Relaxed structures from a DFT study of B on O's site in Ga2O3 (C2/m)

They can include metastable forms and reference structures, such as a clean host or a free molecule. Learned potentials proposed many of the starting structures, and made any amorphous part.

A periodic cell (BGa32O47, charge -2, net moment 1 μB), relaxed in HSE06:
80
Lattice="7.5168 1.5199 -5.6385 -6.1282 7.5993 -0.0024 4.7396 7.5993 5.6432" pbc="T T T"
O 3.422 6.076 -5.29
Ga 5.311 3.026 -4.591
Ga 5.334 6.049 -4.632
O 7.208 3.035 -4.36
O 1.088 7.599 -4.347
Ga 8.217 4.52 -3.987
Ga 2.165 9.119 -4.006
Ga 2.115 6.133 -3.941
O 5.044 7.567 -3.523
O 4.966 1.51 -3.442
O 4.972 4.549 -3.449
O 2.551 3.018 -2.206
O 2.617 5.97 -2.192
O 8.651 7.636 -2.218
B 2.957 9.116 -2.211
O 2.548 12.297 -2.233
Ga 5.42 4.592 -1.668
Ga -0.673 6.081 -1.688
Ga 5.248 7.671 -1.692
Ga -0.643 9.126 -1.68
Ga 5.319 10.598 -1.673
O 0.299 4.554 -1.376
O 6.345 6.147 -1.404
O 0.31 7.588 -1.399
O 6.374 9.116 -1.375
O 0.285 10.675 -1.395
O 6.369 12.129 -1.382
Ga 2.229 1.488 -1.094
Ga 8.261 6.128 -1.061
Ga 2.287 7.594 -1.052
Ga 2.264 10.672 -1.122
Ga 2.21 4.528 -1.022
Ga 8.271 9.122 -1.045
O -2.024 6.053 -0.419
O -2.005 9.108 -0.404
O 10.188 9.123 -0.354
O 4.07 13.717 -0.368
O 4.102 4.519 -0.347
O 4.196 7.517 -0.155
O 4.198 10.725 -0.194
O -4.06 7.59 0.212
O 8.141 7.612 0.343
O 2.039 12.183 0.327
O 2.05 3.014 0.353
O 2.044 6.051 0.368
O 8.14 10.642 0.381
O 2.055 9.092 0.52
Ga -2.203 7.59 0.993
Ga -2.17 10.647 1.013
Ga 3.935 15.201 1.025
Ga 3.938 6.079 1.107
Ga 3.891 9.125 1.111
Ga 3.948 12.174 1.052
O -0.274 4.53 1.323
O -0.297 7.582 1.343
O 5.862 6.034 1.413
O 5.82 9.135 1.423
O -0.273 10.633 1.368
O 5.857 12.212 1.423
Ga 0.682 6.062 1.644
Ga 6.786 7.596 1.621
Ga 0.74 12.127 1.649
Ga 0.676 9.096 1.702
Ga 6.796 10.665 1.673
O -2.465 9.135 2.14
O 3.586 4.55 2.208
O 3.57 13.684 2.19
O 3.574 7.584 2.289
O 3.557 10.672 2.261
O 1.147 12.126 3.437
O 1.18 15.181 3.366
O 1.111 9.121 3.479
Ga 4.049 7.591 4.04
Ga 4.04 10.638 4.01
Ga -2.104 12.144 3.987
O -1.092 13.658 4.247
O 5.04 9.119 4.256
Ga 0.826 13.675 4.548
Ga 0.754 10.634 4.616
O 2.68 10.633 5.277

A periodic cell (BGa32O47, charge -3), relaxed in HSE06:
80
Lattice="7.5168 1.5199 -5.6385 -6.1282 7.5993 -0.0024 4.7396 7.5993 5.6432" pbc="T T T"
O 3.406 6.056 -5.301
Ga 5.348 6.018 -4.659
Ga 5.324 3.028 -4.593
O 7.234 3.005 -4.313
O 1.113 7.639 -4.3
Ga 8.243 4.5 -3.974
Ga 2.121 6.15 -3.941
Ga 2.248 9.126 -3.911
O 5.107 7.523 -3.598
O 4.966 1.515 -3.452
O 4.981 4.54 -3.447
O 2.527 3.034 -2.219
O 2.618 6.004 -2.189
O 8.657 7.623 -2.221
B 3.207 9.141 -2.167
O 2.543 12.283 -2.211
Ga 5.443 4.632 -1.668
Ga -0.649 6.099 -1.691
Ga 5.103 7.785 -1.741
Ga -0.626 9.147 -1.703
Ga 5.092 10.431 -1.745
Ga 5.396 13.601 -1.652
O 0.303 4.563 -1.375
O 6.304 6.211 -1.414
O 0.335 7.611 -1.417
O 6.389 9.112 -1.367
O 0.304 10.692 -1.407
O 6.279 12.033 -1.402
Ga 2.232 1.489 -1.109
Ga 8.223 6.133 -1.059
Ga 2.299 7.665 -1.052
Ga 8.244 9.119 -1.053
Ga 2.273 10.622 -1.083
Ga 2.212 4.548 -1.029
O -2.028 6.039 -0.468
O -2.008 9.108 -0.476
O 4.103 4.531 -0.365
O 4.059 13.727 -0.36
O 10.175 9.125 -0.35
O 4.182 7.521 -0.09
O 4.174 10.736 -0.099
O -4.055 7.579 0.209
O 2.056 3.009 0.342
O 2.026 12.21 0.34
O 2.037 6.048 0.372
O 8.142 7.614 0.353
O 8.139 10.648 0.389
O 2.026 9.115 0.541
Ga -2.2 7.575 0.963
Ga -2.154 10.663 0.972
Ga 3.948 15.21 1.02
Ga 3.915 6.088 1.125
Ga 3.874 9.136 1.143
Ga 3.934 12.191 1.072
O -0.252 4.496 1.305
O -0.284 7.56 1.298
O -0.259 10.651 1.327
O 5.846 6.033 1.423
O 5.851 12.238 1.441
O 5.805 9.145 1.454
Ga 0.674 6.041 1.647
Ga 6.761 7.599 1.598
Ga 0.626 9.094 1.714
Ga 6.775 10.68 1.654
Ga 0.735 12.136 1.653
O -2.353 9.152 2.033
O 3.576 4.544 2.202
O 3.573 13.706 2.197
O 3.56 7.592 2.328
O 3.534 10.689 2.307
O 1.099 12.102 3.447
O 1.136 15.17 3.355
O 1.109 9.12 3.476
Ga 4.044 10.635 4.037
Ga 4.057 7.57 4.067
O 5.036 9.111 4.287
O -1.116 13.618 4.265
Ga 0.807 13.664 4.546
Ga 0.666 10.605 4.61
O 2.67 10.614 5.283

A periodic cell (BGa32O47, net moment 1 μB), relaxed in HSE06:
80
Lattice="7.5168 1.5199 -5.6385 -6.1282 7.5993 -0.0024 4.7396 7.5993 5.6432" pbc="T T T"
O 3.388 6.094 -5.291
Ga 5.189 3.025 -4.563
Ga 5.23 6.075 -4.592
O 7.031 3.095 -4.491
O 1.129 7.736 -4.189
Ga 2.079 6.175 -3.964
Ga 2.128 9.35 -3.91
O 4.898 1.493 -3.402
O 4.906 4.564 -3.419
O 4.893 7.602 -3.405
O 4.644 10.658 -3.11
B 3.148 10.744 -2.657
O 2.711 12.207 -2.587
O 2.592 2.995 -2.199
O 2.564 6.012 -2.203
O 8.682 7.541 -2.233
Ga 5.44 4.498 -1.67
Ga -0.726 6.028 -1.66
Ga 5.45 7.527 -1.648
Ga -0.75 9.07 -1.63
O 0.284 4.521 -1.351
O 6.477 6.002 -1.434
O 6.46 9.038 -1.365
O 0.276 10.566 -1.375
Ga 5.517 10.587 -1.443
O 6.453 12.142 -1.375
O 0.22 7.553 -1.311
Ga 2.19 1.477 -1.071
Ga 2.209 4.519 -1.078
Ga 8.384 6.003 -1.09
Ga 2.197 7.517 -1.055
Ga 8.353 9.043 -1.042
Ga 2.214 10.406 -0.862
O 4.103 4.545 -0.363
O -2.068 6.05 -0.364
O 10.188 9.056 -0.357
O 4.104 13.604 -0.395
O 4.145 7.567 -0.321
O -2.047 9.114 -0.234
O 4.325 10.595 -0.067
O 2.024 3.032 0.295
O 8.2 7.533 0.344
O -4.095 7.585 0.278
O 2.053 12.083 0.291
O 2.028 6.063 0.368
O 8.128 10.616 0.366
O 2.049 9.081 0.51
Ga 3.949 6.085 1.044
Ga -2.274 7.529 1.012
Ga -2.243 10.681 1.016
Ga 3.974 12.125 1.091
Ga 3.958 15.206 1.066
Ga 3.983 9.094 1.166
O -0.391 4.624 1.319
O 5.875 6.057 1.342
Ga 0.526 3.064 1.398
O 5.892 9.083 1.446
O -0.342 10.602 1.406
O 5.875 12.209 1.438
O -0.389 7.603 1.451
Ga 0.668 6.086 1.644
Ga 0.702 12.122 1.621
Ga 6.884 7.565 1.654
Ga 0.651 9.093 1.725
Ga 6.814 10.652 1.69
O 3.626 4.56 2.183
O 3.605 7.56 2.244
O 3.607 13.661 2.19
O 3.537 10.636 2.278
O 1.142 12.147 3.401
O 1.209 15.168 3.423
O 1.145 9.075 3.476
Ga 4.04 7.57 4.027
Ga 4.004 10.612 4.025
Ga -2.072 12.125 3.956
O 5.029 9.1 4.232
O -1.108 13.647 4.28
Ga 0.82 10.638 4.581
Ga 0.795 13.665 4.576
O 2.635 10.671 5.272

A periodic cell (BGa32O47, charge +3), relaxed in HSE06:
80
Lattice="7.5168 1.5199 -5.6385 -6.1282 7.5993 -0.0024 4.7396 7.5993 5.6432" pbc="T T T"
O 3.503 6.061 -5.281
Ga 5.468 3.112 -4.737
Ga 5.361 6.111 -4.598
O 7.477 2.994 -4.335
O 1.16 7.653 -4.217
Ga 2.127 6.107 -4.018
Ga 8.161 4.673 -3.812
O 5.201 4.488 -3.469
Ga 2.339 8.963 -3.454
O 5.019 7.606 -3.446
O -0.985 9.14 -3.019
O 2.645 3.089 -2.356
O 2.562 6.086 -2.228
O 8.753 7.602 -2.191
O 2.547 12.134 -2.112
Ga 3.548 1.54 -1.981
B -0.051 9.116 -1.96
Ga 5.493 4.424 -1.666
Ga -0.632 6.219 -1.693
Ga 5.521 7.534 -1.689
Ga 5.503 10.605 -1.685
O 0.344 7.888 -1.47
O 0.39 10.35 -1.502
O 0.33 4.645 -1.424
O 6.465 5.979 -1.367
O 6.484 9.078 -1.384
O 6.49 12.13 -1.394
Ga 2.23 4.563 -1.082
Ga 8.368 9.129 -1.056
Ga 8.373 6.106 -1.015
Ga 2.318 7.575 -1.03
Ga 2.277 10.683 -0.903
O 4.117 4.47 -0.419
O -1.977 6.159 -0.405
O 4.16 7.59 -0.405
O 4.144 10.604 -0.403
O 4.16 13.671 -0.393
O -2.082 9.128 -0.256
O 10.305 9.125 -0.264
Ga 1.354 1.444 -0.102
O 2.085 6.094 0.317
O 2.117 9.115 0.286
O 1.95 3.113 0.425
O 8.258 7.622 0.377
O 8.276 10.614 0.359
O 2.08 12.161 0.388
O -4.108 7.46 0.486
Ga 4.071 15.125 0.946
Ga 3.961 6.046 1.022
Ga -2.114 7.614 1.024
Ga 3.997 9.109 1.019
Ga -2.142 10.602 1.034
Ga 3.977 12.185 1.045
O 5.854 6.054 1.336
O -0.206 7.615 1.319
O 5.883 9.123 1.325
O -0.214 10.64 1.304
O 5.87 12.197 1.313
O -0.264 4.641 1.379
Ga 6.824 10.678 1.519
Ga 6.816 7.57 1.558
Ga 0.764 9.129 1.631
Ga 0.78 6.122 1.667
Ga 0.729 12.159 1.685
O 3.593 7.583 2.15
O 3.622 10.653 2.139
O 3.63 4.529 2.17
O -2.539 9.1 2.21
O 3.662 13.73 2.185
O 1.24 15.191 3.327
O 1.242 9.113 3.415
O 1.212 12.175 3.442
Ga 4.006 7.552 3.916
Ga 4.043 10.747 3.893
Ga -2.005 12.13 3.937
O 4.952 9.134 4.15
O -1.053 13.689 4.236
Ga 0.87 10.64 4.561
Ga 0.86 13.673 4.604
O 2.781 10.672 5.253

A periodic cell (BGa32O47, charge +5), relaxed in DD-RSH-CAM:
80
Lattice="7.5168 1.5199 -5.6385 -6.1282 7.5993 -0.0024 4.7396 7.5993 5.6432" pbc="T T T"
Ga 1.695 9.301 -5.028
O 3.443 6.231 -4.768
Ga 5.227 3.041 -4.655
O 0.935 7.826 -4.294
O 7.099 3.138 -4.191
Ga 1.711 6.246 -4.035
Ga 8.278 4.509 -3.848
O 4.886 1.635 -3.419
B 3.922 6.273 -3.359
O 4.776 5.027 -3.256
O 4.858 7.415 -3.296
O 2.756 6.327 -2.456
O 2.44 3.074 -2.174
O 8.726 7.648 -2.185
O 2.535 12.167 -2.082
Ga -0.621 9.162 -1.703
Ga 5.459 4.639 -1.553
Ga -0.638 6.119 -1.626
Ga 5.507 7.625 -1.558
Ga 5.39 10.667 -1.635
Ga 5.401 13.709 -1.591
O 0.423 7.63 -1.471
O 6.417 9.166 -1.375
O 0.32 10.704 -1.411
O 0.296 4.56 -1.315
O 6.379 12.182 -1.304
O 6.478 6.121 -1.249
Ga 2.337 1.511 -1.135
Ga 8.298 9.14 -1.059
Ga 8.375 6.164 -1.021
Ga 2.156 4.403 -0.851
Ga 2.195 7.494 -0.855
Ga 2.101 10.86 -0.769
O 4.045 7.666 -0.418
O -1.972 9.113 -0.397
O 10.201 9.209 -0.376
O 4.005 10.611 -0.381
O 4.059 4.581 -0.332
O -1.999 6.102 -0.324
O 4.057 13.708 -0.297
O -4.046 7.612 0.248
O 1.978 9.139 0.246
O 2.035 6.021 0.326
O 2.065 2.973 0.449
O 8.148 7.678 0.358
O 8.145 10.759 0.387
O 2.019 12.207 0.55
Ga -1.894 4.568 0.815
Ga -2.181 7.677 0.98
Ga 3.949 9.169 0.993
Ga 3.955 6.031 1.073
Ga -2.182 10.634 1.123
Ga 3.787 15.267 1.11
Ga 3.872 12.202 1.152
O -0.293 7.558 1.35
O -0.175 4.541 1.442
O 5.814 6.113 1.44
O 5.826 9.178 1.379
O -0.283 10.657 1.392
O 5.75 12.213 1.414
Ga 6.789 7.651 1.619
Ga 0.661 9.112 1.637
Ga 0.745 6.091 1.708
Ga 6.779 10.72 1.672
Ga 0.63 12.192 1.79
O 3.52 7.613 2.076
O -2.523 9.08 2.21
O 3.619 10.612 2.25
O 3.615 4.567 2.258
O 3.629 13.744 2.271
O 1.137 9.111 3.409
O 1.182 15.222 3.365
O 1.035 12.18 3.602
Ga 3.874 7.582 3.816
Ga 4.099 10.587 4.007
O -1.158 13.772 4.373
O 4.981 8.978 4.454
Ga 0.758 10.561 4.547
Ga 0.82 13.789 4.519
O 2.688 10.675 5.303

A periodic cell (BGa32O47, charge +4, net moment 1 μB), relaxed in DD-RSH-CAM:
80
Lattice="7.5168 1.5199 -5.6385 -6.1282 7.5993 -0.0024 4.7396 7.5993 5.6432" pbc="T T T"
O 3.451 6.157 -5.255
Ga 1.564 9.19 -4.912
Ga 5.35 6.003 -4.692
Ga 5.207 3.109 -4.543
O 7.098 3.103 -4.158
O 1.014 7.637 -4.177
Ga 2.093 6.16 -3.96
Ga 8.202 4.541 -3.91
B 4.21 9.167 -3.753
O 4.898 1.533 -3.481
O 4.908 4.655 -3.417
O 4.685 7.967 -3.308
O 4.695 10.37 -3.307
O 2.504 3.05 -2.176
O 2.371 6.121 -2.149
O 8.738 7.612 -2.095
O 2.506 12.163 -2.142
Ga -0.619 5.91 -1.789
Ga -0.624 9.225 -1.824
Ga 5.427 4.638 -1.665
Ga 5.431 7.671 -1.603
Ga 5.415 10.62 -1.588
Ga 5.408 13.665 -1.614
O 6.399 6.153 -1.395
O 0.282 10.704 -1.367
O 6.388 12.134 -1.397
O 0.291 4.445 -1.296
O 6.432 9.147 -1.302
O 0.031 7.578 -1.195
Ga 2.243 1.575 -1.058
Ga 2.189 4.565 -1.03
Ga 8.318 6.094 -0.996
Ga 8.305 9.114 -0.964
Ga 2.186 7.556 -0.901
Ga 2.137 10.749 -0.888
O 4.083 4.581 -0.36
O -1.988 5.99 -0.4
O -1.989 9.174 -0.409
O 4.076 7.623 -0.346
O 10.351 9.11 -0.284
O 4.058 10.623 -0.323
O 4.068 13.65 -0.333
Ga -1.318 7.585 0.225
O 2.062 2.991 0.424
O 2.039 6.057 0.4
O 8.159 7.611 0.413
O 2.018 9.147 0.365
O 8.144 10.652 0.39
O 2.003 12.155 0.428
O -4.087 7.652 0.717
Ga 3.961 6.071 1.034
Ga 3.966 9.129 1.045
Ga -2.204 10.718 0.998
Ga 3.871 15.152 1.048
Ga 3.953 12.134 1.062
O 5.842 6.089 1.437
O -0.345 10.561 1.425
O 5.86 12.212 1.389
O -0.309 4.59 1.455
O 5.853 9.108 1.467
O -0.154 7.579 1.563
Ga 6.843 7.598 1.74
Ga 6.789 10.669 1.687
Ga 0.626 12.127 1.676
Ga 0.812 6.013 1.788
Ga 0.798 9.151 1.775
O 3.552 7.593 2.14
O 3.63 4.562 2.229
O 3.556 13.635 2.185
O 3.668 10.593 2.258
O 1.095 12.088 3.441
O 1.211 9.091 3.528
O 1.114 15.169 3.574
Ga 3.939 7.534 3.857
Ga 4.057 10.519 4.041
O -1.127 13.71 4.412
O 5.021 8.945 4.507
Ga 0.814 13.562 4.541
Ga 0.775 10.595 4.612
O 2.68 10.629 5.292

A periodic cell (BGa32O47, charge +3), relaxed in DD-RSH-CAM:
80
Lattice="7.5168 1.5199 -5.6385 -6.1282 7.5993 -0.0024 4.7396 7.5993 5.6432" pbc="T T T"
O 3.422 6.088 -5.319
Ga 5.298 6.01 -4.657
Ga 5.367 3.033 -4.59
O 1.03 7.641 -4.422
O 7.279 2.958 -4.197
Ga 1.98 6.126 -4.16
Ga 8.174 4.508 -3.896
Ga 2.181 9.029 -3.894
O 4.966 1.556 -3.432
O 5.021 4.56 -3.431
O 4.779 7.57 -3.335
B 3.489 7.66 -2.579
O 2.682 6.468 -2.478
O 2.506 3.036 -2.177
O 8.628 7.628 -2.187
O 2.508 12.161 -2.128
Ga 5.416 4.578 -1.653
Ga 5.696 7.634 -1.671
Ga -0.725 9.171 -1.678
Ga -0.711 6.103 -1.63
Ga 5.385 10.639 -1.618
Ga 5.41 13.661 -1.602
O 0.28 7.646 -1.382
O 0.358 4.625 -1.344
O 6.446 6.067 -1.319
O 6.477 9.187 -1.348
O 0.306 10.656 -1.349
O 6.382 12.143 -1.337
O 3.884 7.909 -1.19
Ga 2.17 1.466 -1.07
Ga 8.364 6.133 -1.006
Ga 8.373 9.186 -1.013
Ga 2.185 4.393 -0.897
Ga 2.118 10.84 -0.817
Ga 1.996 7.567 -0.748
O 4.038 4.631 -0.373
O -2.049 9.144 -0.369
O 10.21 9.162 -0.395
O -2.022 6.071 -0.305
O 4.012 10.617 -0.337
O 4.061 13.665 -0.328
O -4.075 7.586 0.278
O 2.025 3.009 0.435
O 2.062 6.082 0.384
O 8.164 7.623 0.37
O 2.004 9.134 0.352
O 8.189 10.679 0.378
O 2.016 12.213 0.474
Ga -2.228 7.623 0.947
Ga -2.226 10.56 1.101
Ga 3.922 12.251 1.127
Ga 3.899 15.25 1.063
Ga 3.93 5.939 1.2
Ga 3.936 9.293 1.165
O 5.8 6.099 1.329
O 5.827 9.153 1.331
O -0.313 4.544 1.419
O -0.315 7.563 1.361
O -0.323 10.65 1.358
O 5.823 12.163 1.405
Ga 6.804 7.62 1.646
Ga 0.666 6.05 1.697
Ga 0.609 9.122 1.702
Ga 6.851 10.662 1.669
Ga 0.634 12.179 1.716
O 3.647 7.626 2.068
O -2.527 9.044 2.224
O 3.554 4.478 2.257
O 3.593 10.736 2.273
O 3.608 13.736 2.253
O 1.149 9.151 3.426
O 1.129 15.185 3.4
O 1.109 12.168 3.456
Ga 4.027 7.618 3.946
Ga 4.084 10.686 4.037
O 5.012 9.13 4.24
O -1.141 13.683 4.173
Ga 0.795 10.642 4.599
Ga 0.771 13.686 4.569
O 2.723 10.654 5.289

A periodic cell (BGa32O47, charge +2, net moment 1 μB), relaxed in DD-RSH-CAM:
80
Lattice="7.5168 1.5199 -5.6385 -6.1282 7.5993 -0.0024 4.7396 7.5993 5.6432" pbc="T T T"
O 3.454 6.12 -5.256
Ga 5.347 5.974 -4.727
Ga 5.314 3.024 -4.605
O 7.188 3.007 -4.186
O 1.074 7.646 -4.188
Ga 2.083 6.139 -3.969
Ga 8.186 4.512 -3.944
B 3.968 9.153 -3.737
O 4.963 4.599 -3.463
O 4.974 1.522 -3.444
O 4.763 7.96 -3.395
Ga 1.86 9.126 -3.348
O 2.524 3.028 -2.187
O 2.455 6.117 -2.164
O 8.659 7.597 -2.151
O 2.478 12.174 -2.159
Ga -0.615 6.006 -1.751
Ga 5.401 4.629 -1.692
Ga -0.645 9.183 -1.721
Ga 5.386 7.672 -1.637
Ga 5.392 10.608 -1.644
Ga 5.404 13.657 -1.648
O 0.317 4.504 -1.355
O 6.36 6.156 -1.419
O 6.369 12.118 -1.412
O 0.185 7.59 -1.262
O 6.418 9.137 -1.337
O 0.259 10.719 -1.342
Ga 2.207 4.55 -1.063
Ga 2.183 1.533 -1.026
Ga 8.293 6.111 -1.005
Ga 8.321 9.117 -1.004
Ga 2.114 7.541 -0.888
Ga 2.125 10.751 -0.89
O 4.066 4.589 -0.376
O -1.947 5.96 -0.419
O 4.025 7.658 -0.37
O 10.195 9.108 -0.351
O -1.957 9.2 -0.399
O 4.033 10.619 -0.379
O 4.068 13.659 -0.355
O 2.053 3.001 0.403
O 2.041 6.069 0.416
O 8.157 7.589 0.403
O 2.011 9.141 0.373
O 8.167 10.659 0.378
O 1.995 12.171 0.422
O -3.743 7.608 0.454
Ga -1.779 7.569 0.543
Ga -2.208 10.703 0.963
Ga 3.952 12.17 1.044
Ga 3.935 15.202 1.029
Ga 3.93 6.09 1.091
Ga 3.95 9.118 1.067
O -0.315 4.552 1.407
O 5.827 6.088 1.381
O -0.199 7.576 1.429
O 5.854 9.123 1.397
O -0.348 10.598 1.415
O 5.867 12.191 1.366
Ga 0.736 6.019 1.732
Ga 6.824 7.6 1.711
Ga 0.726 9.137 1.718
Ga 6.823 10.656 1.672
Ga 0.629 12.148 1.696
O 3.606 4.537 2.203
O 3.622 7.604 2.231
O -2.753 8.839 2.234
O 3.637 10.641 2.196
O 3.606 13.668 2.18
O 1.14 9.109 3.471
O 1.083 12.124 3.461
O 1.1 15.174 3.517
Ga 4.045 7.576 4.028
Ga 4.064 10.594 3.971
O 5.033 9.088 4.334
O -1.12 13.647 4.323
Ga 0.769 10.6 4.6
Ga 0.779 13.625 4.608
O 2.701 10.609 5.249

A periodic cell (BGa32O47, charge +1), relaxed in DD-RSH-CAM:
80
Lattice="7.5168 1.5199 -5.6385 -6.1282 7.5993 -0.0024 4.7396 7.5993 5.6432" pbc="T T T"
O 3.397 6.114 -5.276
Ga 5.199 3.042 -4.562
Ga 5.235 6.068 -4.617
O 7.036 3.119 -4.538
O 1.155 7.745 -4.201
Ga 2.111 9.359 -4.031
Ga 2.1 6.194 -3.936
O 4.964 1.508 -3.394
O 4.915 4.573 -3.42
O 4.925 7.598 -3.432
O 4.627 10.604 -3.112
B 3.159 10.641 -2.697
O 2.694 12.087 -2.59
O 2.57 2.996 -2.219
O 8.637 7.535 -2.187
O 2.48 6.108 -2.131
Ga 5.437 4.527 -1.672
Ga -0.667 6.061 -1.654
Ga 5.424 7.542 -1.665
Ga -0.716 9.106 -1.623
O 6.458 6.029 -1.417
O 0.276 10.608 -1.36
Ga 5.489 10.583 -1.446
O 6.436 12.126 -1.355
O 0.295 4.529 -1.344
O 0.317 7.606 -1.33
O 6.432 9.039 -1.349
Ga 2.19 1.47 -1.104
Ga 2.212 4.492 -1.096
Ga 8.356 6.052 -1.006
Ga 8.34 9.062 -1.026
Ga 2.142 7.416 -0.783
Ga 2.203 10.486 -0.843
O 4.079 4.567 -0.377
O -2.041 6.072 -0.403
O 4.053 7.594 -0.387
O 10.184 9.049 -0.372
O 4.088 13.595 -0.391
O -2.036 9.111 -0.258
O 4.299 10.622 -0.063
O -4.078 7.584 0.234
O 2.038 3.029 0.284
O 2.038 12.085 0.305
O 8.208 7.541 0.374
O 2.015 9.02 0.425
O 8.149 10.608 0.363
O 2.014 6.027 0.484
Ga -2.272 7.519 0.981
Ga -2.246 10.67 0.998
Ga 3.96 6.053 1.086
Ga 4.017 12.148 1.108
Ga 3.978 15.231 1.071
Ga 4.012 9.122 1.162
O -0.395 4.597 1.321
O 5.867 6.059 1.312
Ga 0.553 3.06 1.402
O -0.385 7.585 1.427
O 5.901 9.093 1.416
O -0.341 10.583 1.39
O 5.912 12.225 1.455
Ga 6.865 7.566 1.647
Ga 0.667 12.116 1.624
Ga 0.608 6.054 1.716
Ga 0.639 9.074 1.71
Ga 6.827 10.656 1.667
O 3.667 4.528 2.194
O 3.649 7.576 2.215
O 3.682 13.688 2.2
O 3.561 10.643 2.273
O 1.085 12.145 3.399
O 1.173 15.165 3.401
O 1.113 9.07 3.457
Ga 4.038 7.575 4.013
Ga 4.008 10.622 4.028
Ga -2.071 12.116 3.977
O 5.024 9.105 4.215
O -1.121 13.648 4.266
Ga 0.808 10.634 4.57
Ga 0.792 13.665 4.561
O 2.618 10.686 5.248

A periodic cell (BGa32O47, net moment 1 μB), relaxed in DD-RSH-CAM:
80
Lattice="7.5168 1.5199 -5.6385 -6.1282 7.5993 -0.0024 4.7396 7.5993 5.6432" pbc="T T T"
O 3.431 6.08 -5.31
Ga 5.294 3.027 -4.6
Ga 5.345 6.021 -4.645
O 7.174 3.077 -4.402
O 1.063 7.592 -4.387
Ga 2.051 9.123 -4.13
Ga 8.22 4.525 -3.965
Ga 2.104 6.136 -3.998
O 4.992 4.544 -3.457
O 5.045 7.471 -3.457
O 5 1.514 -3.415
O 4.47 9.98 -2.926
B 3.15 9.473 -2.51
O 2.531 3.053 -2.164
O 2.516 6.125 -2.214
O 8.653 7.626 -2.227
O 2.522 12.258 -2.206
Ga 5.484 4.577 -1.714
Ga 5.445 7.579 -1.669
Ga -0.628 6.118 -1.649
Ga -0.684 9.132 -1.639
O 6.437 6.082 -1.357
O 0.363 7.654 -1.371
Ga 5.442 10.561 -1.44
O 6.378 12.114 -1.422
O 0.313 4.575 -1.344
O 6.456 9.063 -1.294
O 0.28 10.651 -1.345
Ga 2.213 1.498 -1.069
Ga 2.194 4.628 -1.073
Ga 2.319 7.706 -1.083
Ga 8.351 9.119 -1.051
Ga 8.348 6.117 -1.049
Ga 2.237 10.688 -1.013
O 4.097 4.609 -0.447
O -2.011 6.065 -0.404
O 10.203 9.126 -0.374
O 4.086 13.672 -0.38
O 4.144 7.591 -0.319
O -2.017 9.138 -0.269
O 4.174 10.688 -0.141
O -4.057 7.568 0.199
O 2.096 2.994 0.415
O 2.055 6.088 0.373
O 8.191 7.586 0.364
O 2.047 9.103 0.45
O 8.164 10.643 0.38
O 2.042 12.133 0.382
Ga -2.151 10.807 0.819
Ga 3.92 15.193 1.044
Ga 3.927 6.143 1.059
Ga -2.274 7.474 1.055
Ga 3.922 9.169 1.142
Ga 3.96 12.171 1.11
O -0.262 4.535 1.332
O 5.844 6.075 1.352
O -0.372 7.599 1.411
O 5.854 9.14 1.408
O -0.347 10.609 1.386
O 5.886 12.192 1.409
Ga 0.676 6.075 1.639
Ga 6.821 7.604 1.626
Ga 0.674 12.141 1.639
Ga 0.667 9.094 1.67
Ga 6.839 10.659 1.697
O 3.645 4.555 2.153
O 3.62 7.62 2.234
O 3.644 13.691 2.226
O 3.607 10.673 2.297
O 1.093 9.124 3.446
O 1.091 12.14 3.412
O 1.179 15.202 3.376
Ga 4.054 7.593 4.001
Ga 4.071 10.644 4.045
Ga -2.1 12.138 3.952
O -1.105 13.659 4.223
O 5.048 9.111 4.272
Ga 0.826 13.677 4.524
Ga 0.79 10.641 4.592
O 2.674 10.652 5.257

A periodic cell (BGa32O47, charge -1), relaxed in DD-RSH-CAM:
80
Lattice="7.5168 1.5199 -5.6385 -6.1282 7.5993 -0.0024 4.7396 7.5993 5.6432" pbc="T T T"
O 3.427 6.084 -5.315
Ga 5.343 6.02 -4.655
Ga 5.27 3.028 -4.593
O 7.139 3.103 -4.433
O 1.074 7.61 -4.37
Ga 2.044 9.173 -4.09
Ga 8.216 4.518 -3.963
Ga 2.106 6.14 -3.998
O 4.966 4.549 -3.463
O 5.067 7.458 -3.464
O 4.998 1.515 -3.409
O 4.53 9.995 -2.964
B 3.128 9.46 -2.467
O 2.514 3.041 -2.154
O 2.535 6.066 -2.22
O 8.639 7.648 -2.218
O 2.528 12.357 -2.223
Ga 5.453 4.591 -1.717
Ga 5.419 7.592 -1.665
Ga -0.61 6.129 -1.647
Ga -0.661 9.125 -1.631
Ga 5.443 10.56 -1.457
O 6.416 6.091 -1.36
O 0.39 7.653 -1.392
O 0.256 10.675 -1.355
O 6.384 12.117 -1.414
O 0.305 4.571 -1.343
Ga 2.463 7.796 -1.311
O 6.451 9.061 -1.28
Ga 2.212 1.492 -1.051
Ga 2.235 10.742 -1.126
Ga 2.186 4.621 -1.037
Ga 8.328 6.154 -1.034
Ga 8.34 9.128 -1.046
O 4.097 4.579 -0.438
O -2.007 6.071 -0.411
O 10.192 9.124 -0.367
O 4.09 13.695 -0.37
O 4.169 7.534 -0.27
O -2.005 9.126 -0.271
O 4.21 10.701 -0.136
O -4.066 7.565 0.213
O 2.096 2.964 0.428
O 2.061 5.971 0.428
O 8.182 7.589 0.379
O 8.149 10.64 0.389
O 2.047 12.15 0.362
O 2.072 9.108 0.469
Ga -2.146 10.783 0.832
Ga 3.905 6.13 1.073
Ga -2.274 7.483 1.077
Ga 3.891 9.16 1.123
Ga 3.956 12.165 1.102
Ga 3.929 15.194 1.054
O -0.277 4.522 1.321
O 5.843 6.057 1.37
O -0.36 7.586 1.406
O 5.837 9.133 1.426
O -0.336 10.591 1.39
O 5.884 12.199 1.408
Ga 0.673 6.054 1.643
Ga 6.799 7.596 1.631
Ga 0.682 12.127 1.624
Ga 0.695 9.075 1.653
Ga 6.815 10.656 1.708
O 3.67 4.529 2.169
O 3.648 13.689 2.226
O 3.612 7.611 2.257
O 3.603 10.674 2.295
O 1.081 9.124 3.447
O 1.088 12.144 3.405
O 1.168 15.203 3.382
Ga 4.053 7.591 4.017
Ga 4.066 10.644 4.041
Ga -2.099 12.138 3.962
O -1.104 13.657 4.233
O 5.042 9.111 4.271
Ga 0.828 13.68 4.535
Ga 0.787 10.648 4.58
O 2.657 10.656 5.242
